Orthorhombic AgInCuSn from first principles

The starting structure is that of Ag3Sn (Pmmn), with 1/3 of the Ag replaced by Cu and 1/3 of the Ag replaced by In in one ordered arrangement.

Structure relaxed by PBEsol in the program GPAW. Relaxed separately: the machine-learned potential SevenNet-l3i5.

Computing times, on virtual CPUs of a shared server
Method | k-points | Work | Runs | Total CPU time
r2SCAN+rVV10 (VASP) | 6×5×1 or 10×7×6 | 3 cells of 8 to 12 atoms, fixed geometry | 11 | 14 h
This crystal was computed as one of a series. A total includes any relaxation, mostly from another method's geometry, and further runs for band edges, spin states, other properties or references, whose cells and meshes can differ.

The density of states is a broadened average over interpolated bands, and can be 20% or more from the value at the Fermi level itself.

The crystal is orthorhombic (Pmn21). Its primitive cell in POSCAR format:
AgInCuSn
1.0
4.1053 0 0
0 5.3406 0
0 0 7.2252
Cu Ag In Sn
2 2 2 2
Direct
0 0.0585 0.7496
0.5 0.9415 0.2496
0.5 0.7385 0.7451
0 0.2615 0.2451
0.5 0.272 0.9631
0 0.728 0.4631
0 0.7404 0.0422
0.5 0.2596 0.5422

Property | Method and value
Formation energy (eV/atom) | PBEsol gives 0.072, SevenNet-l3i5 gives 0.058
Volume per atom (Å³) | PBEsol gives 19.80, SevenNet-l3i5 gives 21.02
Bulk modulus (GPa) | SevenNet-l3i5 gives 59
Density of states at E_F (states/eV per atom) | PBEsol gives 0.36

It has no band gap in PBEsol.

At 0 K, SevenNet-l3i5 finds no imaginary vibration in a supercell of 32 atoms. In PBEsol it is unstable against its elements.